Relaxed structures: WTiSn2S8

One point defect at a time was put into WTiSn2S8: S vacancy (next to 2 Sn and 1 Ti); S-on-Sn antisite; S interstitial. The perfect cell has 24 atoms. Its lattice was held, and the atoms relaxed.

A neutral S vacancy (next to 2 Sn and 1 Ti) in WTiSn2S8 (C2/m), 24-atom cell, relaxed in r2SCAN:
23
Lattice="-2.2693 -3.7305 -5.8571 -2.2693 3.7305 -5.8571 10.2272 -3.7305 -5.4603" pbc="T T T"
S 2.713 -2.081 -12.946
S -2.514 0 -10.339
S 3.672 -3.731 -10.203
S 0.747 -1.985 -10.092
S 3.929 0 -10.136
S 7.026 -5.797 -9.841
S 7.026 -1.664 -9.841
Ti 5.653 0 -8.757
Ti -0.224 -3.731 -8.611
Sn 2.86 -5.547 -8.543
Sn 2.86 -1.914 -8.543
S -1.288 -1.978 -7.212
S -1.288 1.978 -7.212
S 1.657 -3.731 -7.145
S 4.983 -1.65 -7.089
S 1.982 0 -6.996
S 8.294 -3.731 -6.754
W -2.17 -3.731 -5.886
W 3.859 0 -5.579
S 0.036 0 -4.347
S 3.016 -1.746 -4.234
Sn -1.056 -1.777 -2.987
Sn -1.056 1.777 -2.987

A neutral S vacancy (next to 2 Sn and 1 Ti) in WTiSn2S8 (C2/m), 24-atom cell, relaxed in PBEsol:
23
Lattice="-2.2834 -3.7077 -5.7908 -2.2834 3.7077 -5.7908 10.0459 -3.7077 -5.3034" pbc="T T T"
S 2.594 -2.048 -12.722
S -2.539 0 -10.255
S 3.571 -3.708 -10.064
S 3.82 0 -9.997
S 0.639 -1.955 -9.937
S 6.841 -5.746 -9.639
S 6.841 -1.67 -9.639
Ti 5.507 0 -8.574
Ti -0.292 -3.708 -8.496
Sn 2.756 -5.511 -8.4
Sn 2.756 -1.904 -8.4
S -1.315 -1.948 -7.115
S -1.315 1.947 -7.115
S 1.549 -3.708 -6.993
S 4.877 -1.66 -6.931
S 1.876 0 -6.85
S 8.093 -3.708 -6.573
W -2.217 -3.708 -5.811
W 3.768 0 -5.476
S 0.035 0 -4.326
S 2.923 -1.753 -4.146
Sn -1.05 -1.77 -2.954
Sn -1.05 1.77 -2.954

A neutral S-on-Sn antisite in WTiSn2S8 (C2/m), 24-atom cell, relaxed in r2SCAN (doubtful: the cell's symmetry or starting geometry may have kept it from a lower structure):
24
Lattice="-2.2693 -3.7305 -5.8571 -2.2693 3.7305 -5.8571 10.2272 -3.7305 -5.4603" pbc="T T T"
Ti 3.725 -3.689 -14.331
S 5.719 -3.556 -12.942
S 2.652 -1.987 -12.896
S -2.586 0.09 -10.349
S 3.702 -3.713 -10.186
S 0.719 -2.028 -10.114
S 4.08 0.072 -9.959
S 6.996 -1.709 -9.899
S 7.154 -5.733 -9.841
Sn 2.844 -1.865 -8.587
S -1.308 -2.022 -7.276
S -1.465 2.003 -7.333
S 1.609 -3.803 -7.215
S 4.97 -1.702 -7.061
S 1.987 -0.017 -6.989
S 8.275 -3.82 -6.825
W 3.979 0 -5.659
S 3.036 -1.743 -4.279
S -0.03 -0.175 -4.233
S -1.135 -1.865 -2.929
Sn -1.135 1.865 -2.929
Ti 1.964 -0.042 -2.844
Sn 5.114 -1.865 -2.73
W 0 0 0

A neutral S-on-Sn antisite in WTiSn2S8 (C2/m), 24-atom cell, relaxed in PBEsol (doubtful: the cell's symmetry or starting geometry may have kept it from a lower structure):
24
Lattice="-2.2834 -3.7077 -5.7908 -2.2834 3.7077 -5.7908 10.0459 -3.7077 -5.3034" pbc="T T T"
Ti 3.56 -3.671 -14.093
S 5.527 -3.508 -12.693
S 2.534 -1.956 -12.69
S -2.612 0.119 -10.238
S 3.599 -3.689 -10.05
S 0.61 -1.995 -9.966
S 3.98 0.081 -9.824
S 6.808 -1.716 -9.706
S 6.993 -5.681 -9.625
Sn 2.74 -1.854 -8.442
S -1.514 1.973 -7.26
S -1.329 -1.991 -7.179
S 1.499 -3.788 -7.061
S 4.869 -1.713 -6.919
S 1.88 -0.019 -6.835
S 8.091 -3.827 -6.647
W 3.881 0 -5.547
S 2.946 -1.751 -4.195
S -0.048 -0.2 -4.192
S -1.142 -1.854 -2.895
Sn -1.142 1.854 -2.895
Ti 1.919 -0.037 -2.792
Sn 5.023 -1.854 -2.652
W 0 0 0

A neutral S interstitial in WTiSn2S8 (C2/m), 24-atom cell, relaxed in r2SCAN (doubtful: the cell's symmetry or starting geometry may have kept it from a lower structure):
{"group": "C2/m", "cell": {"a": 12.563, "b": 7.461, "c": 12.503, "beta": 113.0}, "sites": [["S", "2c", 0, 0, 0.5], ["S", "4i", 0.1147, 0, 0.8804], ["S", "4i", 0.1281, 0.5, 0.394], ["S", "4i", 0.1297, 0.5, 0.8686], ["S", "4i", 0.1617, 0, 0.3581], ["S", "8j", 0.1153, 0.2535, 0.6239], ["S", "8j", 0.1255, 0.243, 0.118], ["Sn", "8j", 0.0094, 0.2477, 0.2573], ["Ti", "2a", 0, 0, 0], ["Ti", "2d", 0, 0.5, 0.5], ["W", "4i", 0.2311, 0, 0.2082]]}

A neutral S interstitial in WTiSn2S8 (C2/m), 24-atom cell, relaxed in PBEsol (doubtful: the cell's symmetry or starting geometry may have kept it from a lower structure):
{"group": "C2/m", "cell": {"a": 12.449, "b": 7.415, "c": 12.339, "beta": 113.78}, "sites": [["S", "2c", 0, 0, 0.5], ["S", "4i", 0.1174, 0, 0.8843], ["S", "4i", 0.1313, 0.5, 0.3982], ["S", "4i", 0.1318, 0.5, 0.8723], ["S", "4i", 0.164, 0, 0.3634], ["S", "8j", 0.1169, 0.2533, 0.6242], ["S", "8j", 0.1266, 0.244, 0.1183], ["Sn", "8j", 0.0098, 0.2477, 0.257], ["Ti", "2a", 0, 0, 0], ["Ti", "2d", 0, 0.5, 0.5], ["W", "4i", 0.2346, 0, 0.2129]]}
